Relaxed structures: Fe3CoNi8

One point defect at a time was put into Fe3CoNi8: Co-on-Fe antisite (next to 2 Co and 10 Ni); Ni vacancy (site 1 of 3); Ni vacancy (site 2 of 3). The perfect cell has 24 atoms. Its lattice was held, and the atoms relaxed.

Fe3CoNi8 (Cmmm), spin-polarized, relaxed in PBE:
{"group": "Cmmm", "cell": {"a": 4.997, "b": 14.974, "c": 3.568}, "sites": [["Co", "2a", 0, 0, 0], ["Fe", "2b", 0, 0.5, 0], ["Fe", "4i", 0, 0.1655, 0], ["Ni", "4f", 0.25, 0.25, 0.5], ["Ni", "4i", 0, 0.3327, 0], ["Ni", "8q", 0.2496, 0.4166, 0.5]]}

A neutral Co-on-Fe antisite (next to 2 Co and 10 Ni) in Fe3CoNi8 (Cmmm), 24-atom cell, spin-polarized, relaxed in PBE:
{"group": "C2/m", "cell": {"a": 9.993, "b": 7.137, "c": 7.893, "beta": 108.45}, "sites": [["Co", "2a", 0, 0, 0], ["Co", "4i", 0.2484, 0, 0.0001], ["Fe", "2b", 0, 0.5, 0], ["Fe", "4i", 0.1664, 0.5, 0.6687], ["Fe", "4i", 0.1677, 0, 0.668], ["Ni", "4f", 0.25, 0.25, 0.5], ["Ni", "4h", 0, 0.25, 0.5], ["Ni", "4i", 0.0834, 0, 0.3333], ["Ni", "4i", 0.0837, 0.5, 0.3347], ["Ni", "8j", 0.0831, 0.2493, 0.8341], ["Ni", "8j", 0.1661, 0.2496, 0.1659]]}

A neutral Ni vacancy (site 1 of 3) in Fe3CoNi8 (Cmmm), 24-atom cell, spin-polarized, relaxed in PBE:
{"group": "C2/m", "cell": {"a": 9.993, "b": 7.137, "c": 7.893, "beta": 108.45}, "sites": [["Co", "4e", 0.25, 0.25, 0], ["Fe", "4g", 0, 0.2501, 0], ["Fe", "8j", 0.1624, 0.2438, 0.6648], ["Ni", "2d", 0, 0.5, 0.5], ["Ni", "4i", 0.081, 0, 0.8326], ["Ni", "4i", 0.0823, 0.5, 0.8327], ["Ni", "4i", 0.1679, 0, 0.1694], ["Ni", "4i", 0.1685, 0.5, 0.1681], ["Ni", "4i", 0.2491, 0, 0.4989], ["Ni", "8j", 0.0849, 0.2493, 0.3348]]}

A neutral Ni vacancy (site 2 of 3) in Fe3CoNi8 (Cmmm), 24-atom cell, spin-polarized, relaxed in PBE:
23
Lattice="4.9966 0 3.5683 -4.9966 0 3.5683 2.4983 -7.4868 0" pbc="T T T"
Ni 1.244 -6.23 1.771
Ni 3.752 -6.23 1.8
Ni 1.25 -3.752 1.774
Ni 3.748 -3.752 1.793
Ni -1.253 -1.248 1.787
Ni 1.253 -1.248 1.784
Co -2.482 -7.469 3.568
Fe -0.002 -7.416 3.568
Fe -2.423 -5 3.568
Fe 2.423 -5.014 3.568
Ni 4.997 -4.982 3.568
Fe 0.002 -2.556 3.568
Ni -2.48 -2.498 3.568
Ni 2.481 -2.518 3.568
Fe 4.995 -2.473 3.568
Co -0.017 -0.004 3.568
Fe 2.5 -0.01 3.568
Ni 3.752 -6.23 5.337
Ni 3.748 -3.752 5.344
Ni 1.244 -6.23 5.366
Ni 1.25 -3.752 5.363
Ni -1.253 -1.248 5.35
Ni 1.253 -1.248 5.353
